Relaxed structures: Sc3Zr

In Sc3Zr, one Sc atom in 24 (site 1 of 3) was replaced by Ti, Nb or Lu. All runs used one cell of 32 atoms, in which the atoms and the lattice relaxed.

Ti substituting for Sc (site 1 of 3) in Sc3Zr (C2/m), 1 in 24, relaxed in r2SCAN:
32
Lattice="0.0004 9.2158 -0.0008 -9.1751 -0.0005 0.0006 -2.2945 -2.3048 9.0396" pbc="T T T"
Sc -6.92 0.032 0.004
Sc -4.587 2.304 0
Ti 0 2.304 0
Sc -6.92 4.576 0.008
Sc -4.587 6.912 0
Sc 0 6.912 -0.001
Sc -9.174 0.039 2.236
Zr -6.953 2.298 2.187
Zr -2.219 2.302 2.169
Sc -9.178 4.566 2.238
Zr -2.298 6.914 2.24
Sc -4.589 -0.006 2.262
Sc -4.585 4.614 2.263
Zr -6.874 6.918 2.26
Sc -6.888 -0.003 4.516
Sc -2.286 -0.002 4.511
Sc -9.183 2.305 4.529
Sc -4.582 2.306 4.524
Sc -6.888 4.608 4.518
Sc -2.287 4.609 4.519
Sc -9.182 6.91 4.52
Sc -4.581 6.91 4.521
Sc -6.88 2.308 6.778
Sc -2.296 2.264 6.804
Zr -9.171 4.605 6.799
Zr -4.595 4.6 6.779
Sc -6.884 6.905 6.776
Sc -2.291 6.952 6.801
Zr -9.25 0.001 6.871
Zr -4.516 0.004 6.853
Sc -4.549 -2.273 9.032
Sc -4.55 2.271 9.036

Ti substituting for Sc (site 1 of 3) in Sc3Zr (C2/m), 1 in 24, relaxed in PBEsol:
32
Lattice="0.0024 9.031 0.0028 -8.9982 -0.0024 -0.0023 -2.2479 -2.2555 8.9015" pbc="T T T"
Sc -6.785 0.029 0
Sc -4.499 2.257 0
Ti 0.001 2.258 0.001
Sc -6.784 4.483 0.003
Sc -4.497 6.772 0.001
Sc 0.002 6.773 0.002
Sc -8.997 0.032 2.19
Sc -4.501 -0.005 2.216
Zr -6.809 2.253 2.169
Zr -2.185 2.256 2.159
Sc -8.999 4.477 2.194
Sc -4.496 4.519 2.221
Zr -6.741 6.776 2.233
Zr -2.252 6.775 2.222
Sc -6.753 -0.001 4.449
Sc -2.243 0 4.44
Sc -6.751 4.516 4.448
Sc -9.002 2.258 4.461
Sc -4.492 2.259 4.452
Sc -2.242 4.517 4.453
Sc -9 6.771 4.451
Sc -4.491 6.772 4.456
Zr -9.06 0.002 6.742
Zr -4.436 0.005 6.731
Sc -2.248 2.225 6.711
Sc -6.744 2.263 6.684
Zr -8.991 4.514 6.681
Zr -4.502 4.512 6.67
Sc -6.746 6.769 6.683
Sc -2.243 6.811 6.709
Sc -4.461 -2.226 8.897
Sc -4.46 2.229 8.901

Ti substituting for Sc (site 1 of 3) in Sc3Zr (C2/m), 1 in 24, relaxed in HSE06:
32
Lattice="0.0059 9.2605 0.003 -9.2185 -0.0058 -0.0044 -2.3017 -2.3136 9.0735" pbc="T T T"
Sc -6.954 0.023 0.001
Sc -4.608 2.312 -0.001
Ti 0.001 2.315 0.001
Sc -6.951 4.599 0.006
Sc -4.605 6.942 0
Sc 0.004 6.945 0.002
Zr -2.21 2.316 2.143
Zr -7 2.301 2.155
Zr -2.313 6.946 2.222
Zr -6.883 6.958 2.249
Sc -9.215 0.04 2.253
Sc -4.609 -0.013 2.292
Sc -9.218 4.573 2.25
Sc -4.597 4.648 2.286
Sc -6.925 -0.013 4.502
Sc -2.29 -0.002 4.546
Sc -9.227 2.313 4.525
Sc -6.917 4.629 4.542
Sc -2.288 4.637 4.539
Sc -9.223 6.934 4.535
Sc -4.595 6.943 4.531
Sc -4.592 2.324 4.569
Sc -6.908 2.323 6.778
Sc -2.303 2.27 6.818
Zr -4.628 4.614 6.824
Sc -6.914 6.923 6.788
Sc -2.293 6.998 6.823
Zr -9.307 -0.005 6.927
Zr -4.518 0.01 6.915
Zr -9.199 4.625 6.851
Sc -4.566 -2.288 9.065
Sc -4.563 2.288 9.07

Nb substituting for Sc (site 1 of 3) in Sc3Zr (C2/m), 1 in 24, relaxed in r2SCAN:
32
Lattice="-0.0014 9.2097 -0.0009 -9.1569 0.0014 0.0004 -2.2893 -2.3029 9.0581" pbc="T T T"
Sc -6.911 0.023 0.005
Sc -4.579 2.303 0
Nb 0 2.302 0
Sc -6.915 4.582 0.01
Sc -4.579 6.908 0
Sc -0.001 6.907 -0.001
Zr -2.192 2.299 2.147
Sc -9.159 0.032 2.229
Zr -6.964 2.295 2.171
Sc -9.16 4.572 2.232
Sc -4.574 -0.005 2.263
Sc -4.576 4.613 2.265
Zr -6.856 6.917 2.278
Zr -2.298 6.913 2.257
Sc -6.878 -0.001 4.516
Sc -2.278 -0.002 4.529
Sc -9.169 2.305 4.529
Sc -4.569 2.305 4.542
Sc -6.88 4.606 4.522
Sc -2.28 4.606 4.52
Sc -9.168 6.907 4.537
Sc -4.569 6.907 4.535
Sc -6.873 2.308 6.795
Sc -2.288 2.271 6.829
Zr -9.15 4.6 6.8
Zr -4.592 4.597 6.779
Sc -6.872 6.9 6.792
Sc -2.289 6.942 6.825
Zr -9.255 0.005 6.911
Zr -4.483 0.008 6.887
Sc -4.532 -2.278 9.048
Sc -4.536 2.28 9.053

Nb substituting for Sc (site 1 of 3) in Sc3Zr (C2/m), 1 in 24, relaxed in PBEsol:
32
Lattice="-0.0005 9.0322 0.0029 -8.9867 0.0005 -0.0012 -2.2453 -2.255 8.9147" pbc="T T T"
Sc -6.781 0.026 0.002
Sc -4.493 2.258 0
Nb 0 2.258 0.001
Sc -6.783 4.49 0.004
Sc -4.494 6.774 0.002
Sc 0 6.774 0.002
Zr -2.166 2.254 2.142
Sc -8.988 0.03 2.186
Sc -4.491 -0.005 2.219
Zr -6.821 2.254 2.155
Sc -8.989 4.484 2.191
Sc -4.492 4.523 2.224
Zr -6.731 6.781 2.247
Zr -2.254 6.78 2.234
Sc -6.747 0.001 4.447
Sc -2.238 0.001 4.452
Sc -8.994 2.261 4.463
Sc -4.486 2.26 4.468
Sc -6.748 4.519 4.452
Sc -2.239 4.519 4.454
Sc -8.994 6.775 4.464
Sc -4.485 6.775 4.466
Sc -2.244 2.232 6.729
Sc -6.742 2.266 6.696
Zr -8.979 4.514 6.684
Zr -4.502 4.513 6.671
Sc -6.74 6.77 6.693
Sc -2.244 6.809 6.727
Zr -9.067 0.007 6.773
Zr -4.411 0.007 6.76
Sc -4.449 -2.228 8.911
Sc -4.452 2.236 8.913

Nb substituting for Sc (site 1 of 3) in Sc3Zr (C2/m), 1 in 24, relaxed in HSE06:
32
Lattice="0.0026 9.2504 0.002 -9.2025 -0.0026 -0.0006 -2.3007 -2.3113 9.0866" pbc="T T T"
Sc -6.942 0 0.007
Sc -4.601 2.311 0
Nb 0.001 2.313 0
Sc -6.944 4.611 0.013
Sc -4.599 6.936 0.001
Sc 0.002 6.938 0.001
Zr -7.014 2.295 2.144
Zr -2.18 2.316 2.117
Sc -9.203 0.026 2.246
Sc -9.202 4.587 2.242
Sc -4.595 -0.012 2.291
Sc -4.592 4.644 2.281
Zr -2.316 6.945 2.256
Zr -6.877 6.95 2.277
Sc -6.92 -0.008 4.503
Sc -9.218 2.313 4.522
Sc -6.915 4.622 4.543
Sc -2.284 4.63 4.534
Sc -4.584 6.939 4.546
Sc -2.283 -0.002 4.565
Sc -4.582 2.32 4.584
Sc -9.216 6.931 4.555
Sc -6.907 2.323 6.796
Sc -2.298 2.285 6.841
Zr -9.183 4.617 6.833
Zr -4.623 4.611 6.812
Sc -6.907 6.917 6.808
Sc -2.297 6.974 6.847
Zr -4.488 0.016 6.943
Zr -9.322 -0.005 6.97
Sc -4.557 -2.299 9.074
Sc -4.56 2.312 9.08

Lu substituting for Sc (site 1 of 3) in Sc3Zr (C2/m), 1 in 24, relaxed in r2SCAN:
32
Lattice="0.0007 9.246 0.0003 -9.2472 -0.0007 -0.0002 -2.3117 -2.3113 9.0852" pbc="T T T"
Sc -4.623 2.311 0
Lu 0 2.311 0
Sc -6.922 4.638 -0.001
Sc -2.325 4.638 0.001
Sc -4.623 6.934 0
Sc 0.001 6.934 0
Sc -2.325 9.23 0.001
Sc -9.249 -0.018 2.302
Sc -4.622 -0.001 2.294
Zr -6.919 2.312 2.264
Zr -2.325 2.312 2.27
Sc -9.246 4.639 2.301
Sc -4.624 4.623 2.293
Zr -6.934 6.935 2.255
Zr -2.311 6.936 2.261
Sc -6.933 -0.001 4.544
Sc -9.245 2.312 4.535
Sc -4.626 2.312 4.541
Sc -6.932 4.622 4.544
Sc -2.313 4.622 4.542
Sc -9.245 6.935 4.544
Sc -4.626 6.935 4.542
Sc -2.313 -0.001 4.55
Zr -9.233 -0.001 6.815
Zr -4.64 -0.001 6.821
Sc -6.936 2.312 6.791
Sc -2.309 2.329 6.784
Zr -9.247 4.622 6.825
Zr -4.624 4.622 6.831
Sc -6.934 6.934 6.793
Sc -2.312 6.918 6.785
Sc -9.232 6.919 9.084

Lu substituting for Sc (site 1 of 3) in Sc3Zr (C2/m), 1 in 24, relaxed in PBEsol:
32
Lattice="0.0038 9.0556 0.0039 -9.0582 -0.0038 -0.0038 -2.2617 -2.2609 8.9487" pbc="T T T"
Sc -4.528 2.262 -0.001
Lu 0.001 2.264 0.001
Sc -6.78 4.538 -0.002
Sc -2.275 4.54 0.002
Sc -4.526 6.79 0.001
Sc 0.003 6.792 0.003
Sc -6.778 9.04 0
Sc -2.273 9.041 0.004
Sc -9.06 -0.019 2.249
Sc -4.528 -0.001 2.242
Zr -6.78 2.262 2.242
Zr -2.274 2.264 2.247
Sc -9.055 4.54 2.25
Sc -4.528 4.526 2.243
Zr -6.789 6.79 2.233
Zr -2.262 6.792 2.238
Sc -6.79 -0.001 4.471
Sc -2.264 0.001 4.48
Sc -9.054 2.263 4.467
Sc -4.528 2.264 4.476
Sc -6.788 4.527 4.476
Sc -2.262 4.529 4.474
Sc -9.052 6.79 4.477
Sc -4.526 6.792 4.475
Zr -9.044 -0.001 6.7
Zr -4.538 0.001 6.705
Sc -6.79 2.264 6.704
Sc -2.258 2.282 6.698
Zr -9.052 4.527 6.713
Zr -4.525 4.529 6.718
Sc -6.786 6.793 6.707
Sc -2.259 6.779 6.701

Lu substituting for Sc (site 1 of 3) in Sc3Zr (C2/m), 1 in 24, relaxed in HSE06:
32
Lattice="0.0035 9.2809 0.0072 -9.2862 -0.0035 -0.005 -2.3175 -2.314 9.1364" pbc="T T T"
Sc -4.642 2.318 -0.001
Lu 0.001 2.32 0.002
Sc -2.338 4.661 0.005
Sc -4.64 6.959 0.003
Sc 0.003 6.961 0.005
Sc -2.334 9.257 0.01
Zr -6.928 2.328 2.248
Zr -6.963 6.963 2.249
Sc -9.284 -0.021 2.331
Sc -4.639 0 2.324
Zr -2.34 2.324 2.27
Sc -4.638 4.645 2.326
Sc -9.282 4.661 2.333
Zr -2.306 6.969 2.266
Sc -6.958 0.002 4.577
Sc -2.321 0.004 4.571
Sc -9.281 2.319 4.564
Sc -4.644 2.321 4.558
Sc -6.955 4.638 4.563
Sc -2.32 4.641 4.572
Sc -9.279 6.963 4.57
Sc -4.643 6.966 4.579
Sc -6.963 2.323 6.811
Sc -2.318 2.344 6.804
Sc -2.317 6.943 6.809
Sc -6.96 6.959 6.816
Zr -9.262 -0.001 6.865
Zr -4.674 -0.005 6.887
Zr -9.292 4.635 6.876
Zr -4.635 4.64 6.893
Sc -9.264 2.347 9.132
Sc -9.261 6.943 9.137
